Relaxed structures from a DFT study of Mo on Ge's site in Ge (Fd-3m)

They can include metastable forms and reference structures, such as a clean host or a free molecule. Learned potentials proposed many of the starting structures, and made any amorphous part.

A periodic cell (Ge53Mo, charge +2), relaxed in r2SCAN:
54
Lattice="8.5147 -8.5147 0 8.5147 0 8.5147 0 -8.5147 8.5147" pbc="T T T"
Mo 8.834 -8.23 1.202
Ge 7.8 -6.198 2.135
Ge 2.373 -0.705 2.113
Ge 4.959 -3.565 2.196
Ge 9.224 -10.602 3.495
Ge 6.374 -7.779 3.542
Ge 3.51 -4.981 3.569
Ge 7.822 -9.184 4.941
Ge 4.898 -6.378 5.02
Ge 10.648 -6.384 4.972
Ge 2.103 -3.583 5
Ge 7.779 -3.548 4.983
Ge 4.968 -0.741 4.989
Ge 6.408 -10.626 6.334
Ge 12.032 -10.645 6.386
Ge 9.235 -7.798 6.389
Ge 6.386 -4.984 6.392
Ge 9.181 -13.563 6.466
Ge 3.466 -7.837 6.466
Ge 7.89 -0.635 7.663
Ge 7.805 -12.039 7.806
Ge 5 -9.216 7.796
Ge 10.638 -9.223 7.805
Ge 7.807 -6.392 7.799
Ge 13.467 -6.386 7.805
Ge 4.927 -3.582 7.759
Ge 10.65 -3.565 7.799
Ge 1.765 -6.742 8.084
Ge 11.983 -13.564 9.193
Ge 6.328 -13.417 9.184
Ge 3.636 -10.713 9.169
Ge 9.225 -10.637 9.232
Ge 14.912 -10.626 9.198
Ge 6.401 -7.805 9.232
Ge 12.054 -7.798 9.22
Ge 9.234 -4.977 9.212
Ge 10.664 -12.056 10.621
Ge 7.81 -9.223 10.646
Ge 13.491 -9.207 10.626
Ge 4.985 -6.359 10.62
Ge 10.634 -6.393 10.641
Ge 7.822 -3.536 10.606
Ge 14.913 -13.454 12.035
Ge 12.08 -10.638 12.037
Ge 12.147 -16.269 12.106
Ge 9.27 -13.415 12.1
Ge 6.396 -10.634 12.071
Ge 9.22 -7.807 12.065
Ge 13.492 -12.051 13.466
Ge 10.655 -9.221 13.466
Ge 7.803 -6.375 13.466
Ge 14.863 -16.286 14.856
Ge 12.078 -13.472 14.88
Ge 9.266 -10.68 14.851

A periodic cell (Ge53Mo, charge +2, atomic moments summing to 1.8 μB), relaxed in r2SCAN:
54
Lattice="8.5147 -8.5147 0 8.5147 0 8.5147 0 -8.5147 8.5147" pbc="T T T"
Ge 4.971 -3.544 2.135
Ge 7.753 -6.313 2.184
Ge 2.2 -0.765 2.185
Ge 3.548 -4.963 3.541
Ge 9.221 -10.662 3.555
Ge 6.367 -7.803 3.556
Ge 7.805 -9.221 4.975
Ge 4.951 -6.387 4.993
Ge 10.649 -6.383 4.978
Ge 2.125 -3.559 4.995
Ge 7.81 -3.536 4.989
Ge 4.981 -0.705 4.987
Ge 9.217 -13.488 6.372
Ge 6.385 -10.643 6.358
Ge 12.061 -10.636 6.367
Ge 3.539 -7.808 6.373
Ge 9.226 -7.803 6.367
Ge 6.391 -4.97 6.367
Ge 7.797 -12.059 7.799
Ge 4.967 -9.23 7.799
Ge 10.643 -9.219 7.821
Ge 2.09 -6.418 7.803
Ge 7.808 -6.387 7.82
Ge 13.486 -6.376 7.8
Ge 4.96 -3.554 7.796
Ge 10.656 -3.548 7.801
Ge 7.819 -0.7 7.771
Ge 6.371 -13.461 9.212
Ge 12.052 -13.49 9.168
Ge 3.568 -10.66 9.212
Ge 9.218 -10.648 9.197
Ge 14.901 -10.645 9.164
Ge 6.38 -7.811 9.198
Ge 12.072 -7.794 9.199
Ge 9.234 -4.959 9.199
Mo 9.202 -16.344 9.35
Ge 10.649 -12.068 10.639
Ge 13.497 -9.224 10.639
Ge 4.957 -6.383 10.638
Ge 7.803 -3.536 10.639
Ge 7.804 -9.226 10.655
Ge 10.648 -6.381 10.658
Ge 14.901 -13.478 12.022
Ge 12.069 -10.64 12.023
Ge 9.225 -7.804 12.042
Ge 12.086 -16.309 12.077
Ge 9.238 -13.457 12.076
Ge 6.391 -10.639 12.058
Ge 13.483 -12.061 13.47
Ge 10.654 -9.23 13.474
Ge 7.797 -6.376 13.473
Ge 14.904 -16.31 14.883
Ge 12.07 -13.475 14.88
Ge 9.237 -10.642 14.884

A periodic cell (Ge53Mo, atomic moments summing to 1.7 μB), relaxed in r2SCAN:
54
Lattice="8.5147 -8.5147 0 8.5147 0 8.5147 0 -8.5147 8.5147" pbc="T T T"
Ge 4.969 -3.546 2.133
Ge 7.748 -6.316 2.184
Ge 2.198 -0.77 2.187
Ge 3.541 -4.969 3.544
Ge 9.215 -10.665 3.566
Ge 6.361 -7.808 3.565
Ge 7.806 -9.219 4.962
Ge 4.946 -6.383 4.975
Ge 10.644 -6.387 4.964
Ge 2.128 -3.566 4.976
Ge 7.805 -3.531 4.974
Ge 4.985 -0.711 4.974
Ge 9.214 -13.484 6.384
Ge 6.385 -10.641 6.375
Ge 12.058 -10.638 6.379
Ge 3.542 -7.809 6.383
Ge 9.225 -7.803 6.387
Ge 6.39 -4.971 6.379
Ge 7.808 -12.052 7.791
Ge 4.974 -9.219 7.791
Ge 10.643 -9.223 7.795
Ge 2.084 -6.426 7.801
Ge 7.807 -6.384 7.796
Ge 13.477 -6.387 7.793
Ge 10.643 -3.555 7.793
Ge 4.965 -3.55 7.772
Ge 7.839 -0.682 7.779
Ge 6.373 -13.463 9.202
Ge 12.057 -13.483 9.186
Ge 3.566 -10.657 9.201
Ge 9.225 -10.64 9.225
Ge 14.903 -10.643 9.184
Ge 6.387 -7.803 9.224
Ge 12.064 -7.804 9.223
Ge 9.226 -4.966 9.224
Mo 9.211 -16.337 9.361
Ge 10.652 -12.063 10.62
Ge 7.81 -9.218 10.633
Ge 13.491 -9.228 10.618
Ge 4.963 -6.377 10.619
Ge 10.64 -6.39 10.633
Ge 7.801 -3.542 10.619
Ge 14.898 -13.474 12.044
Ge 12.073 -10.644 12.043
Ge 12.092 -16.307 12.081
Ge 9.241 -13.456 12.08
Ge 6.395 -10.636 12.06
Ge 9.225 -7.804 12.066
Ge 13.483 -12.061 13.463
Ge 10.655 -9.23 13.461
Ge 7.797 -6.376 13.462
Ge 14.903 -16.309 14.894
Ge 12.067 -13.479 14.892
Ge 9.24 -10.645 14.891

A periodic cell (Ge53Mo, charge -2), relaxed in r2SCAN:
54
Lattice="8.5147 -8.5147 0 8.5147 0 8.5147 0 -8.5147 8.5147" pbc="T T T"
Ge 7.858 -6.444 2.099
Ge 4.969 -3.546 2.079
Ge 2.076 -0.66 2.104
Ge 9.242 -10.628 3.549
Ge 6.4 -7.785 3.547
Ge 3.56 -4.951 3.547
Ge 7.799 -9.228 4.962
Ge 4.969 -6.395 4.953
Ge 10.649 -6.38 4.962
Ge 2.118 -3.546 4.958
Ge 7.822 -3.547 4.954
Ge 4.968 -0.694 4.952
Ge 9.25 -13.474 6.387
Ge 6.387 -10.642 6.396
Ge 12.066 -10.64 6.379
Ge 3.557 -7.776 6.383
Ge 9.224 -7.804 6.391
Ge 6.386 -4.963 6.378
Ge 7.802 -12.075 7.796
Ge 4.953 -9.226 7.794
Ge 10.645 -9.226 7.808
Ge 2.125 -6.393 7.814
Ge 7.802 -6.383 7.807
Ge 13.494 -6.383 7.795
Ge 4.971 -3.542 7.79
Ge 10.647 -3.536 7.795
Ge 7.82 -0.693 7.822
Mo 9.23 -16.319 9.204
Ge 6.409 -13.506 9.249
Ge 12.07 -13.47 9.189
Ge 9.22 -10.653 9.232
Ge 3.525 -10.621 9.249
Ge 14.9 -10.645 9.195
Ge 6.373 -7.806 9.231
Ge 12.073 -7.801 9.231
Ge 9.229 -4.956 9.231
Ge 10.649 -12.076 10.639
Ge 7.802 -9.223 10.646
Ge 13.496 -9.229 10.639
Ge 4.95 -6.377 10.637
Ge 10.644 -6.385 10.648
Ge 7.801 -3.534 10.64
Ge 12.047 -16.335 12.06
Ge 9.208 -13.501 12.058
Ge 14.903 -13.484 12.059
Ge 6.376 -10.656 12.063
Ge 12.06 -10.639 12.06
Ge 9.224 -7.805 12.082
Ge 13.481 -12.062 13.475
Ge 10.651 -9.231 13.491
Ge 7.798 -6.379 13.491
Ge 14.895 -16.345 14.903
Ge 12.063 -13.482 14.909
Ge 9.201 -10.649 14.904

A periodic cell (Ge53Mo, charge -2, atomic moments summing to 1.5 μB), relaxed in r2SCAN:
54
Lattice="8.5147 -8.5147 0 8.5147 0 8.5147 0 -8.5147 8.5147" pbc="T T T"
Ge 7.946 -6.539 2.096
Ge 4.971 -3.545 2.051
Ge 1.988 -0.56 2.1
Ge 9.242 -10.613 3.536
Ge 6.416 -7.798 3.536
Ge 3.571 -4.945 3.537
Ge 4.987 -6.385 4.926
Ge 2.128 -3.539 4.935
Ge 7.809 -3.549 4.948
Ge 4.956 -0.706 4.942
Ge 7.789 -9.245 4.968
Ge 10.657 -6.367 4.975
Ge 9.264 -13.456 6.385
Ge 6.383 -10.652 6.418
Ge 12.063 -10.648 6.38
Ge 3.592 -7.77 6.371
Ge 9.222 -7.808 6.384
Ge 6.382 -4.966 6.381
Ge 7.799 -12.093 7.812
Ge 4.946 -9.231 7.809
Ge 10.641 -9.23 7.804
Ge 7.803 -6.386 7.804
Ge 13.499 -6.376 7.811
Ge 2.236 -6.309 7.778
Ge 4.962 -3.553 7.795
Ge 10.649 -3.519 7.813
Ge 7.716 -0.766 7.824
Mo 9.24 -16.308 9.02
Ge 12.097 -13.447 9.217
Ge 9.22 -10.655 9.233
Ge 14.859 -10.683 9.214
Ge 6.378 -7.806 9.234
Ge 12.069 -7.807 9.231
Ge 9.225 -4.957 9.232
Ge 6.447 -13.55 9.287
Ge 3.486 -10.578 9.287
Ge 10.643 -12.078 10.648
Ge 13.492 -9.232 10.645
Ge 4.956 -6.38 10.648
Ge 10.645 -6.384 10.649
Ge 7.803 -3.532 10.644
Ge 7.804 -9.226 10.65
Ge 12.035 -16.325 12.06
Ge 9.208 -13.513 12.058
Ge 14.908 -13.483 12.074
Ge 6.366 -10.661 12.057
Ge 12.055 -10.639 12.074
Ge 9.225 -7.804 12.084
Ge 13.481 -12.061 13.485
Ge 10.644 -9.221 13.509
Ge 7.808 -6.384 13.509
Ge 14.873 -16.343 14.902
Ge 12.065 -13.471 14.931
Ge 9.193 -10.652 14.914

A periodic cell (Ge53Mo, charge -4), relaxed in r2SCAN:
54
Lattice="8.5147 -8.5147 0 8.5147 0 8.5147 0 -8.5147 8.5147" pbc="T T T"
Ge 8.142 -6.389 1.78
Ge 2.111 -0.377 1.782
Ge 4.869 -3.644 2.253
Ge 9.386 -10.504 3.444
Ge 6.525 -7.637 3.441
Ge 3.473 -5.048 3.748
Ge 7.849 -9.176 4.834
Ge 10.646 -6.383 4.955
Ge 4.858 -6.6 5.128
Ge 1.922 -3.661 5.125
Ge 7.711 -3.631 5.069
Ge 4.883 -0.807 5.073
Ge 6.438 -10.586 6.327
Ge 9.215 -7.813 6.397
Ge 12.006 -10.783 6.504
Ge 6.248 -5.024 6.499
Ge 8.934 -13.812 6.744
Ge 3.21 -8.096 6.753
Ge 2.941 -5.576 7.056
Ge 7.687 -12.024 7.845
Ge 10.633 -9.236 7.835
Ge 7.788 -6.401 7.836
Ge 13.502 -6.379 7.797
Ge 10.648 -3.532 7.799
Ge 4.999 -9.344 7.852
Ge 4.86 -3.66 8.066
Mo 1.468 -7.044 8.495
Ge 15.034 -10.508 9.045
Ge 6.355 -13.479 9.321
Ge 3.541 -10.677 9.326
Ge 9.198 -10.665 9.275
Ge 6.36 -7.834 9.28
Ge 12.084 -7.808 9.255
Ge 9.217 -4.95 9.255
Ge 11.61 -13.934 9.614
Ge 13.634 -9.179 10.604
Ge 7.848 -3.398 10.602
Ge 7.749 -9.283 10.705
Ge 10.639 -6.391 10.677
Ge 10.607 -12.04 10.774
Ge 4.983 -6.429 10.782
Ge 14.948 -13.396 12.007
Ge 12.146 -10.592 12.009
Ge 12.042 -16.431 12.114
Ge 9.12 -13.496 12.109
Ge 9.193 -7.836 12.09
Ge 6.319 -10.709 12.156
Ge 10.636 -9.314 13.443
Ge 7.714 -6.391 13.438
Ge 13.502 -12.04 13.464
Ge 14.892 -16.382 14.901
Ge 12.071 -13.473 14.901
Ge 9.161 -10.655 14.904
Ge 8.187 -8.844 16.293

A periodic cell (Ge53Mo, charge -3, atomic moments summing to 0.9 μB), relaxed in r2SCAN:
54
Lattice="8.5147 -8.5147 0 8.5147 0 8.5147 0 -8.5147 8.5147" pbc="T T T"
Ge 8.126 -6.409 1.823
Ge 2.1 -0.392 1.822
Ge 4.886 -3.632 2.241
Ge 9.354 -10.494 3.436
Ge 6.535 -7.676 3.436
Ge 3.479 -5.042 3.725
Ge 7.835 -9.194 4.87
Ge 10.632 -6.396 4.964
Ge 4.917 -6.571 5.071
Ge 1.948 -3.601 5.067
Ge 7.708 -3.619 5.075
Ge 4.895 -0.808 5.076
Ge 6.413 -10.608 6.345
Ge 9.21 -7.819 6.407
Ge 12.006 -10.772 6.509
Ge 6.259 -5.024 6.507
Ge 8.989 -13.652 6.615
Ge 3.37 -8.045 6.616
Ge 2.894 -5.629 7.031
Ge 10.631 -9.232 7.841
Ge 7.794 -6.402 7.841
Ge 13.49 -6.389 7.813
Ge 10.637 -3.544 7.815
Ge 8.134 -0.384 7.823
Ge 7.687 -12.016 7.861
Ge 5.004 -9.343 7.868
Ge 4.845 -3.672 8.06
Mo 1.429 -7.084 8.508
Ge 15.015 -10.526 9.059
Ge 6.362 -13.5 9.318
Ge 3.525 -10.674 9.323
Ge 9.197 -10.649 9.278
Ge 6.371 -7.827 9.28
Ge 12.08 -7.817 9.267
Ge 9.21 -4.955 9.267
Ge 11.664 -13.874 9.562
Ge 13.613 -9.2 10.615
Ge 7.83 -3.417 10.611
Ge 7.765 -9.258 10.716
Ge 10.638 -6.393 10.674
Ge 10.588 -12.046 10.763
Ge 4.972 -6.443 10.769
Ge 14.928 -13.409 12.018
Ge 12.135 -10.616 12.022
Ge 12.037 -16.428 12.122
Ge 9.122 -13.5 12.118
Ge 6.332 -10.697 12.146
Ge 9.211 -7.816 12.108
Ge 13.483 -12.062 13.481
Ge 10.631 -9.316 13.456
Ge 7.713 -6.394 13.458
Ge 14.894 -16.377 14.926
Ge 12.053 -13.49 14.914
Ge 9.167 -10.653 14.927

A periodic cell (Ge53Mo, charge -1, atomic moments summing to 0.9 μB), relaxed in r2SCAN:
54
Lattice="8.5147 -8.5147 0 8.5147 0 8.5147 0 -8.5147 8.5147" pbc="T T T"
Ge 7.771 -6.36 2.116
Ge 4.968 -3.546 2.119
Ge 2.163 -0.743 2.127
Ge 9.243 -10.652 3.559
Ge 6.383 -7.794 3.555
Ge 3.551 -4.966 3.551
Ge 7.811 -9.223 4.955
Ge 4.963 -6.392 4.969
Ge 10.637 -6.386 4.955
Ge 2.121 -3.564 4.976
Ge 7.818 -3.532 4.971
Ge 4.974 -0.698 4.969
Ge 9.245 -13.495 6.395
Ge 6.393 -10.642 6.376
Ge 12.064 -10.642 6.38
Ge 3.546 -7.795 6.379
Ge 9.225 -7.804 6.39
Ge 6.388 -4.963 6.379
Ge 7.812 -12.065 7.786
Ge 4.968 -9.222 7.784
Ge 10.645 -9.227 7.801
Ge 2.108 -6.436 7.824
Ge 7.805 -6.381 7.801
Ge 13.479 -6.384 7.785
Ge 4.97 -3.545 7.787
Ge 10.637 -3.544 7.785
Ge 7.827 -0.651 7.823
Ge 6.374 -13.469 9.205
Ge 12.062 -13.478 9.192
Ge 3.559 -10.655 9.205
Ge 9.222 -10.648 9.229
Ge 14.907 -10.64 9.195
Ge 6.378 -7.803 9.224
Ge 12.072 -7.805 9.225
Ge 9.23 -4.96 9.228
Mo 9.228 -16.324 9.321
Ge 10.646 -12.073 10.633
Ge 7.803 -9.219 10.637
Ge 13.495 -9.229 10.634
Ge 4.955 -6.379 10.631
Ge 10.646 -6.39 10.637
Ge 7.806 -3.537 10.633
Ge 12.065 -16.326 12.07
Ge 9.207 -13.477 12.066
Ge 14.903 -13.479 12.052
Ge 6.386 -10.641 12.067
Ge 12.062 -10.642 12.052
Ge 9.225 -7.805 12.071
Ge 13.482 -12.062 13.466
Ge 10.648 -9.234 13.476
Ge 7.803 -6.374 13.475
Ge 14.902 -16.321 14.895
Ge 12.056 -13.481 14.89
Ge 9.204 -10.628 14.91

A periodic cell (Ge53Mo, charge -1, atomic moments summing to 2.3 μB), relaxed in r2SCAN:
54
Lattice="8.5147 -8.5147 0 8.5147 0 8.5147 0 -8.5147 8.5147" pbc="T T T"
Ge 7.794 -6.392 2.131
Ge 4.967 -3.547 2.125
Ge 2.123 -0.716 2.13
Ge 9.233 -10.651 3.546
Ge 6.376 -7.794 3.548
Ge 3.546 -4.967 3.556
Ge 7.803 -9.225 4.939
Ge 10.644 -6.387 4.947
Ge 4.961 -6.39 4.962
Ge 2.123 -3.554 4.962
Ge 7.813 -3.542 4.969
Ge 4.973 -0.705 4.968
Ge 9.251 -13.474 6.391
Ge 6.391 -10.637 6.378
Ge 12.063 -10.649 6.382
Ge 3.557 -7.776 6.39
Ge 9.222 -7.807 6.376
Ge 6.38 -4.965 6.381
Ge 7.808 -12.063 7.79
Ge 4.966 -9.221 7.79
Ge 10.644 -9.224 7.794
Ge 7.804 -6.386 7.794
Ge 13.481 -6.385 7.792
Ge 2.181 -6.338 7.812
Ge 4.965 -3.549 7.791
Ge 10.643 -3.548 7.793
Ge 7.769 -0.741 7.842
Mo 9.233 -16.308 9.201
Ge 6.386 -13.481 9.218
Ge 12.093 -13.453 9.204
Ge 14.871 -10.671 9.204
Ge 3.547 -10.641 9.219
Ge 9.227 -10.646 9.227
Ge 6.384 -7.804 9.227
Ge 12.066 -7.806 9.227
Ge 9.221 -4.963 9.228
Ge 10.653 -12.068 10.633
Ge 7.81 -9.221 10.64
Ge 13.491 -9.23 10.632
Ge 4.961 -6.379 10.633
Ge 10.64 -6.388 10.639
Ge 7.796 -3.538 10.633
Ge 12.068 -16.328 12.059
Ge 9.219 -13.48 12.056
Ge 14.907 -13.486 12.063
Ge 6.39 -10.642 12.07
Ge 12.06 -10.636 12.063
Ge 9.226 -7.804 12.079
Ge 13.483 -12.061 13.47
Ge 10.648 -9.222 13.496
Ge 7.806 -6.383 13.496
Ge 14.901 -16.337 14.913
Ge 12.06 -13.483 14.892
Ge 9.21 -10.641 14.914

A periodic cell (Ge53Mo, charge +1, atomic moments summing to 1 μB), relaxed in r2SCAN:
54
Lattice="8.5147 -8.5147 0 8.5147 0 8.5147 0 -8.5147 8.5147" pbc="T T T"
Ge 4.959 -3.557 2.137
Ge 7.752 -6.336 2.186
Ge 2.176 -0.769 2.186
Ge 9.204 -10.666 3.568
Ge 6.362 -7.817 3.57
Ge 3.539 -4.974 3.561
Ge 7.799 -9.226 4.984
Ge 4.946 -6.399 4.994
Ge 10.636 -6.398 4.979
Ge 2.11 -3.569 4.993
Ge 7.797 -3.543 4.985
Ge 4.973 -0.718 4.985
Ge 9.212 -13.499 6.397
Ge 6.372 -10.651 6.377
Ge 12.05 -10.646 6.382
Ge 3.528 -7.809 6.398
Ge 9.218 -7.811 6.392
Ge 6.382 -4.977 6.386
Ge 7.792 -12.065 7.804
Ge 4.96 -9.231 7.806
Ge 10.638 -9.23 7.82
Ge 2.075 -6.433 7.829
Ge 7.799 -6.391 7.821
Ge 13.471 -6.393 7.808
Ge 4.953 -3.559 7.799
Ge 10.641 -3.562 7.805
Ge 7.813 -0.707 7.787
Ge 6.367 -13.477 9.217
Ge 12.045 -13.497 9.187
Ge 3.553 -10.664 9.217
Ge 9.215 -10.655 9.22
Ge 14.893 -10.651 9.19
Ge 6.373 -7.813 9.222
Ge 12.059 -7.807 9.226
Ge 9.222 -4.969 9.225
Mo 9.19 -16.357 9.353
Ge 10.643 -12.076 10.642
Ge 13.483 -9.236 10.644
Ge 4.95 -6.387 10.642
Ge 7.79 -3.549 10.644
Ge 7.799 -9.23 10.652
Ge 10.638 -6.39 10.661
Ge 12.075 -16.322 12.084
Ge 9.229 -13.47 12.086
Ge 14.891 -13.487 12.053
Ge 6.381 -10.649 12.062
Ge 12.057 -10.649 12.052
Ge 9.217 -7.812 12.064
Ge 13.471 -12.07 13.479
Ge 10.643 -9.233 13.486
Ge 7.793 -6.388 13.486
Ge 14.892 -16.324 14.9
Ge 12.059 -13.49 14.894
Ge 9.226 -10.655 14.898

A periodic cell (Ge53Mo, charge +1, atomic moments summing to 2.5 μB), relaxed in r2SCAN:
54
Lattice="8.5147 -8.5147 0 8.5147 0 8.5147 0 -8.5147 8.5147" pbc="T T T"
Ge 4.959 -3.556 2.149
Ge 7.735 -6.319 2.195
Ge 2.194 -0.783 2.197
Ge 9.208 -10.673 3.57
Ge 6.354 -7.814 3.57
Ge 3.534 -4.979 3.556
Ge 7.796 -9.229 4.978
Ge 4.938 -6.397 4.999
Ge 10.637 -6.394 4.978
Ge 2.115 -3.575 4.999
Ge 7.799 -3.542 4.994
Ge 4.974 -0.717 4.995
Ge 9.204 -13.497 6.391
Ge 6.376 -10.651 6.377
Ge 12.051 -10.649 6.384
Ge 3.527 -7.818 6.392
Ge 9.217 -7.811 6.386
Ge 6.38 -4.979 6.384
Ge 7.793 -12.063 7.805
Ge 4.96 -9.233 7.804
Ge 10.634 -9.23 7.817
Ge 2.073 -6.434 7.817
Ge 7.798 -6.396 7.818
Ge 13.472 -6.39 7.806
Ge 4.952 -3.562 7.8
Ge 10.642 -3.562 7.807
Ge 7.822 -0.7 7.791
Ge 6.36 -13.468 9.215
Ge 12.042 -13.498 9.19
Ge 3.561 -10.67 9.215
Ge 9.213 -10.652 9.222
Ge 14.893 -10.652 9.187
Ge 6.373 -7.816 9.222
Ge 12.058 -7.809 9.221
Ge 9.22 -4.972 9.222
Mo 9.196 -16.35 9.376
Ge 10.642 -12.072 10.641
Ge 13.482 -9.234 10.639
Ge 4.95 -6.389 10.639
Ge 7.793 -3.55 10.64
Ge 7.797 -9.231 10.654
Ge 10.634 -6.395 10.654
Ge 14.89 -13.486 12.044
Ge 12.061 -10.649 12.046
Ge 12.08 -16.32 12.088
Ge 9.229 -13.464 12.085
Ge 6.383 -10.647 12.07
Ge 9.215 -7.812 12.064
Ge 13.475 -12.069 13.476
Ge 10.643 -9.238 13.478
Ge 7.788 -6.386 13.478
Ge 14.897 -16.32 14.902
Ge 12.06 -13.487 14.893
Ge 9.232 -10.652 14.9

A periodic cell (Ge127Mo, atomic moments summing to 1.7 μB), relaxed in r2SCAN:
128
Lattice="11.353 -11.353 0 11.353 0 11.353 0 -11.353 11.353" pbc="T T T"
Ge 7.799 -6.379 2.136
Ge 4.974 -3.554 2.136
Ge 10.606 -9.183 2.165
Ge 2.167 -0.748 2.165
Ge 12.059 -13.496 3.566
Ge 9.208 -10.642 3.565
Ge 6.379 -7.807 3.55
Ge 3.545 -4.973 3.551
Ge 10.643 -12.059 4.97
Ge 7.791 -9.222 4.978
Ge 13.484 -9.225 4.972
Ge 4.963 -6.39 4.968
Ge 10.642 -6.373 4.977
Ge 2.13 -3.561 4.978
Ge 7.808 -3.546 4.967
Ge 4.981 -0.712 4.977
Ge 12.056 -16.322 6.391
Ge 9.223 -13.482 6.385
Ge 14.9 -13.482 6.389
Ge 6.383 -10.649 6.391
Ge 12.064 -10.643 6.392
Ge 3.543 -7.809 6.388
Ge 9.225 -7.805 6.389
Ge 6.386 -4.968 6.385
Ge 10.64 -14.898 7.804
Ge 7.806 -12.064 7.803
Ge 13.484 -12.062 7.805
Ge 4.965 -9.227 7.8
Ge 10.646 -9.222 7.804
Ge 16.323 -9.22 7.803
Ge 2.126 -6.387 7.801
Ge 7.803 -6.385 7.802
Ge 13.488 -6.385 7.804
Ge 4.968 -3.55 7.802
Ge 10.644 -3.547 7.8
Ge 7.807 -0.708 7.798
Ge 12.061 -19.153 9.221
Ge 9.221 -16.317 9.224
Ge 14.898 -16.321 9.224
Ge 6.385 -13.481 9.224
Ge 12.063 -13.481 9.226
Ge 17.74 -13.48 9.222
Ge 3.55 -10.641 9.223
Ge 9.224 -10.642 9.225
Ge 14.904 -10.641 9.225
Ge 6.383 -7.807 9.222
Ge 12.066 -7.803 9.226
Ge 9.226 -4.967 9.223
Ge 10.642 -17.735 10.637
Ge 7.804 -14.899 10.643
Ge 13.479 -14.903 10.639
Ge 4.968 -12.06 10.639
Ge 10.644 -12.06 10.639
Ge 16.323 -12.061 10.637
Ge 2.116 -9.234 10.64
Ge 7.802 -9.225 10.638
Ge 13.483 -9.224 10.639
Ge 19.156 -9.228 10.639
Ge 4.969 -6.383 10.637
Ge 10.647 -6.384 10.639
Ge 16.323 -6.385 10.642
Ge 7.798 -3.555 10.635
Ge 13.483 -3.553 10.638
Ge 10.647 -0.709 10.633
Ge 14.903 -19.155 12.048
Ge 20.569 -13.489 12.048
Mo 12.055 -22.004 12.13
Ge 9.211 -19.146 12.055
Ge 6.386 -16.319 12.064
Ge 12.062 -16.323 12.066
Ge 17.737 -16.322 12.061
Ge 3.56 -13.495 12.056
Ge 9.226 -13.479 12.064
Ge 14.902 -13.483 12.058
Ge 6.384 -10.642 12.066
Ge 12.064 -10.643 12.064
Ge 17.74 -10.645 12.066
Ge 9.223 -7.804 12.058
Ge 14.901 -7.805 12.063
Ge 12.063 -4.966 12.066
Ge 13.485 -17.742 13.475
Ge 10.646 -14.898 13.477
Ge 16.32 -14.9 13.475
Ge 7.808 -12.059 13.477
Ge 13.484 -12.064 13.475
Ge 19.162 -12.066 13.475
Ge 4.963 -9.221 13.475
Ge 10.643 -9.222 13.475
Ge 16.317 -9.226 13.476
Ge 7.806 -6.386 13.475
Ge 13.48 -6.389 13.477
Ge 10.641 -3.544 13.473
Ge 14.916 -21.995 14.919
Ge 17.738 -19.158 14.897
Ge 12.068 -19.145 14.919
Ge 9.227 -16.314 14.903
Ge 14.901 -16.321 14.897
Ge 20.577 -16.317 14.896
Ge 6.393 -13.48 14.903
Ge 12.064 -13.479 14.902
Ge 17.741 -13.482 14.897
Ge 9.227 -10.642 14.902
Ge 14.899 -10.644 14.902
Ge 12.062 -7.808 14.902
Ge 16.322 -17.738 16.312
Ge 13.482 -14.901 16.314
Ge 19.159 -14.9 16.313
Ge 10.648 -12.058 16.317
Ge 16.321 -12.063 16.313
Ge 7.804 -9.224 16.313
Ge 13.478 -9.229 16.318
Ge 10.643 -6.385 16.313
Ge 17.741 -21.992 17.743
Ge 14.905 -19.155 17.738
Ge 20.576 -19.157 17.734
Ge 12.069 -16.319 17.744
Ge 17.741 -16.32 17.736
Ge 9.229 -13.479 17.738
Ge 14.903 -13.483 17.734
Ge 12.063 -10.644 17.748
Ge 19.159 -17.738 19.152
Ge 16.322 -14.9 19.152
Ge 13.487 -12.067 19.156
Ge 10.639 -9.219 19.155
Ge 20.573 -21.997 20.572
Ge 17.742 -19.156 20.578
Ge 14.906 -16.32 20.577
Ge 12.066 -13.489 20.573
